Relaxed structures: Ge2PbC3

Sheets with different numbers of (0001) layers were taken from layered Ge2PbC3, stacked as in the bulk. Indices refer to the conventional cell of the ordered crystal (P3m1). Each sheet stands free in vacuum, and its atoms and in-plane lattice relaxed.

Ge2PbC3 (P3m1), relaxed in rev-vdW-DF2 (VASP):
{"group": "P3m1", "cell": {"a": 2.998, "c": 11.143}, "sites": [["C", "1a", 0, 0, 0.2178], ["C", "1b", "1/3", "2/3", 0.2572], ["C", "1c", "2/3", "1/3", 0.9698], ["Ge", "1a", 0, 0, 0.0374], ["Ge", "1c", "2/3", "1/3", 0.7915], ["Pb", "1b", "1/3", "2/3", 0.4763]]}

A sheet of Ge2PbC3 (P3m1), 1 layer, relaxed in rev-vdW-DF2 (VASP):
6
Lattice="2.999 0 0 -1.4995 2.5972 0 0 0 20.6155" pbc="T T F"
Ge 1.499 0.866 6.502
C 1.499 0.866 8.488
Ge 0 0 9.239
C 0 0 11.246
C 0 1.731 11.687
Pb 0 1.731 14.126

A sheet of Ge2PbC3 (P3m1), 2 layers, relaxed in rev-vdW-DF2 (VASP):
12
Lattice="3.0003 0 0 -1.5002 2.5984 0 0 0 31.7234" pbc="T T F"
Ge 1.5 0.866 6.476
C 1.5 0.866 8.459
Ge 0 0 9.209
C 0 0 11.218
C 0 1.732 11.659
Pb 0 1.732 14.1
Ge 1.5 0.866 17.64
C 1.5 0.866 19.626
Ge 0 0 20.371
C 0 0 22.382
C 0 1.732 22.822
Pb 0 1.732 25.262
